Relaxed structures: Pb6SnSe7

One point defect at a time was put into Pb6SnSe7: Se vacancy (site 2 of 4); Pb vacancy (site 2 of 3); Pb interstitial. The perfect cell has 28 atoms. Its lattice was held, and the atoms relaxed.

A neutral Se vacancy (site 2 of 4) in Pb6SnSe7 (I4/mmm), 28-atom cell, relaxed in PBE:
27
Lattice="-4.382 4.382 0 -4.382 -4.382 0 2.191 2.191 21.6895" pbc="T T T"
Sn -4.197 0.012 0.026
Se -2.355 2.189 0.038
Se -4.347 -0.017 3.042
Se -0.074 -0.012 3.07
Pb -6.583 2.054 3.075
Pb -2.2 1.975 3.403
Pb -3.97 0.111 6.119
Pb -0.437 0.115 6.105
Se -6.586 2.143 6.147
Se -4.328 0.05 9.225
Se -0.048 0.039 9.254
Pb -6.571 2.133 9.281
Pb -2.189 2.142 9.325
Pb -0.019 -0.003 12.348
Se -2.194 2.249 12.279
Se -2.196 -2.158 12.379
Pb -4.362 0.002 12.388
Se -4.392 0.041 15.458
Se -0.013 0.049 15.474
Pb -6.566 2.168 15.502
Pb -2.17 2.189 15.56
Se -2.202 2.223 18.609
Pb -4.382 4.357 18.586
Se -2.205 -2.16 18.65
Pb -4.374 -0.013 18.688
Se 0.02 0.165 21.67
Sn -2.196 6.401 21.673

A neutral Pb vacancy (site 2 of 3) in Pb6SnSe7 (I4/mmm), 28-atom cell, relaxed in PBE:
27
Lattice="-4.382 4.382 0 -4.382 -4.382 0 2.191 2.191 21.6895" pbc="T T T"
Se -2.388 2.19 0.015
Sn -4.403 4.209 0.019
Se -2.196 -1.968 0.075
Se -0.002 0.055 2.942
Se -4.404 0.04 3.101
Pb -2.195 -2.168 3.197
Pb -2.178 2.211 3.198
Se -2.218 -2.178 6.244
Pb -4.368 -0.003 6.206
Se -2.186 2.215 6.219
Pb -4.38 4.379 6.313
Se -4.367 4.384 9.173
Se -4.378 0.003 9.306
Pb -6.518 2.216 9.483
Pb -2.13 2.163 9.481
Se -2.4 -2.25 12.403
Pb -4.31 -0.001 12.363
Se -2.473 2.342 12.387
Pb -6.566 2.188 15.243
Pb -2.173 2.164 15.212
Se -4.392 -0.025 15.5
Se -4.373 4.341 15.633
Pb -4.378 -0.025 18.532
Pb -4.395 4.335 18.5
Se -2.225 -2.204 18.799
Se -2.191 2.179 18.789
Sn -2.05 2.19 21.644

A neutral Pb interstitial in Pb6SnSe7 (I4/mmm), 28-atom cell, relaxed in PBE:
{"group": "C222", "cell": {"a": 6.197, "b": 43.379, "c": 6.197}, "sites": [["Pb", "2d", 0, 0, 0.5], ["Pb", "8l", 0.22, 0.4532, 0.2207], ["Pb", "8l", 0.2469, 0.113, 0.7466], ["Pb", "8l", 0.2479, 0.3177, 0.2465], ["Se", "4k", 0.25, 0.25, 0.2585], ["Se", "8l", 0.2428, 0.4568, 0.7584], ["Se", "8l", 0.2437, 0.1124, 0.2574], ["Se", "8l", 0.2487, 0.3177, 0.7504], ["Sn", "4k", 0.25, 0.25, 0.7404]]}
